Ge7Sn9 (P3m1)

This crystal was built from Ge7Si9 (P3m1; itself made from Si by substitution) by replacing Si by Sn.

How was it computed?
Our DFT code relaxed the cell in r2SCAN, with our DFT code's soft PAW datasets, plane waves to 500 eV, Gaussian smearing of 0.02 eV. A copy was also relaxed with PBEsol (our DFT code).

Computing times, on virtual CPUs of a shared AMD EPYC server
Method | k-points | One run
r2SCAN (our DFT code) | 7×7×1 | 98 s on 1 CPU
PBEsol (our DFT code) | 7×7×1 | 56 s on 1 CPU
One run is the wall time to compute the 16-atom cell from scratch, at fixed geometry with those k-points, plus any analysis of its bands, orbitals and charges, which differs between methods.

For the thermal conductivity, force constants were fitted to randomly displaced supercells, with k-meshes of their own, for the phonons' Boltzmann equation with three-phonon, four-phonon and isotope scattering. The crystal is perfect, ordered and at its 0 K volume, and conduction and scattering by electrons are left out. With r2SCAN or PBEsol, half of about 90 measured crystals came within a fifth and nine in ten within a factor of 2, not counting the softest and most anharmonic, for which no value is given. Where a gap was too narrow for Born charges, long-range dipole forces are left out, which in tests changed a value by up to about 10%. A random alloy can conduct several times less than an ordered one, and tens of times less if its masses differ widely. A learned potential lacks long-range dipole forces, and is typically 10 to 25% from DFT.

Where are the atoms?
The crystal is trigonal (P3m1). Its primitive cell in extended XYZ format, in Å:
16
Lattice="4.3604 0 0 -2.1802 3.7762 0 0 0 28.7827" pbc="T T T"
Sn 2.18 1.259 0.407
Sn 2.18 1.259 3.26
Sn 2.18 1.259 7.505
Sn 0 0 11.049
Sn 0 0 13.907
Sn 0 0 18.563
Sn 2.18 1.259 17.438
Sn 2.18 1.259 22.096
Sn 2.18 1.259 24.951
Ge 0 0 4.146
Ge 0 0 6.629
Ge 2.18 1.259 10.173
Ge 2.18 1.259 14.788
Ge 0 0 21.214
Ge 0 0 25.825
Ge 0 0 28.31

What does the calculation predict?
Method | Formation energy (eV/atom) | Volume per atom (Å³) | Mean lattice thermal conductivity at 300 K (W/(m K)) | Bulk modulus (GPa)
r2SCAN | 0.058 | 29.62 | 16.1 | n/a
PBEsol | 0.053 | 29.36 | 10.8 | 51

It has no band gap in r2SCAN. With a new fit of force constants to other supercells, with denser k-meshes, and a denser mesh of phonons, r2SCAN gives a mean lattice thermal conductivity at 300 K of 17.5 W/(m K).

What is known of its stability?
At 0 K, r2SCAN finds no imaginary vibration at the zone centre, though PBEsol in the program VASP finds a vibration that is very soft or unstable. In r2SCAN it is unstable against its elements.